Relaxed structures: Ni2Fe2N

In Ni2Fe2N, every Fe atom was replaced by V, Cu or Ga. Each began in the structure of Ni2Fe2N, and the atoms and the lattice relaxed within its symmetry.

Ni2Fe2N (P4/mmm), spin-polarized, relaxed in PBEsol:
{"group": "P4/mmm", "cell": {"a": 3.707, "c": 3.692}, "sites": [["Fe", "2e", 0, 0.5, 0.5], ["N", "1d", 0.5, 0.5, 0.5], ["Ni", "1a", 0, 0, 0], ["Ni", "1c", 0.5, 0.5, 0]]}

Ni2Ga2N (P4/mmm), held on the lattice of Ni2Fe2N, spin-polarized, relaxed in PBEsol:
{"group": "P4/mmm", "cell": {"a": 3.707, "c": 3.692}, "sites": [["Ga", "2e", 0, 0.5, 0.5], ["N", "1d", 0.5, 0.5, 0.5], ["Ni", "1a", 0, 0, 0], ["Ni", "1c", 0.5, 0.5, 0]]}
